Computed properties of IrCuSn4 (P4/mmm)

This crystal was built from IrPtSn4 (P4/mmm) by replacing Pt by Cu.

Structure relaxed by r2SCAN in our DFT code. Relaxed separately: PBEsol (our DFT code).

Computing times, on virtual CPUs of a shared AMD EPYC server
Method | k-points | One run
r2SCAN (our DFT code) | 8×8×6 | 47 s on 1 CPU
PBEsol (our DFT code) | 8×8×6 | 29 s on 1 CPU
SCAN (VASP) | 8×8×6 | not given
MS-B86bl (VASP) | 8×8×6 | not given
HSE06 (our DFT code) | 7×7×5 | 56 s on 4 CPUs
HSEsol+SOC (our DFT code) | 7×7×5 | 2 min on 16 CPUs
One run is the wall time to compute the 6-atom cell from scratch, at fixed geometry with those k-points, plus any analysis of its bands, orbitals and charges, which differs between methods.

The plasma energy is the unscreened one, from the bands' slopes on the Fermi surface, which was sampled on a fine grid of its own, and not on the k-mesh. It is not the plasmon's energy, which is shifted by transitions between bands. Among metals that have been measured, Drude fits to optical data mostly come within 10% of such values for simple and noble metals. They are up to about 40% lower for transition metals and their compounds, and lower still for strongly correlated ones. The mean over directions is a root mean square. Spin-orbit coupling can matter with Ir: in tests on metals with 5d elements, it lowered the plasma energy by 5% typically and 17% at most. The resistivity is only the part that phonons cause in a perfect, ordered crystal, by the Boltzmann equation with harmonic phonons and no thermal expansion. In tests, half of 74 compounds measured 1.1 to 2 times r2SCAN's value, or 1.2 to 2.1 times PBEsol's, in part from their defects. A quarter measured more, carbides often several times as much, and a few about a third less than was computed. Spin-orbit coupling is left out, and can matter with Ir: in tests with Ta, W, Re, Ir and Pt, leaving it out put the resistivity 4 to 36% low. The mean over directions is the inverse of the mean conductivity, and is near a polycrystal's value.

data_IrCuSn4
_symmetry_space_group_name_H-M 'P4/mmm'
_symmetry_Int_Tables_number 123
_cell_length_a 4.551
_cell_length_b 4.551
_cell_length_c 6.274
_cell_angle_alpha 90
_cell_angle_beta 90
_cell_angle_gamma 90
loop_
_atom_site_label
_atom_site_fract_x
_atom_site_fract_y
_atom_site_fract_z
Sn1 0 0.5 0.2501
Ir1 0 0 0
Cu1 0.5 0.5 0.5

Property | r2SCAN | PBEsol
Formation energy (eV/atom) | −0.099 | −0.154
Volume per atom (Å³) | 21.66 | 21.41
Resistivity from phonons at 300 K (mean over directions), in μΩ cm | 17.9 | 17.0
Drude plasma energy (mean over directions), in eV | 5.20 | 5.16

It has no band gap in r2SCAN. It has none in HSE06 or HSEsol+SOC either.

At 0 K, r2SCAN finds no imaginary vibration in a supercell of 108 atoms.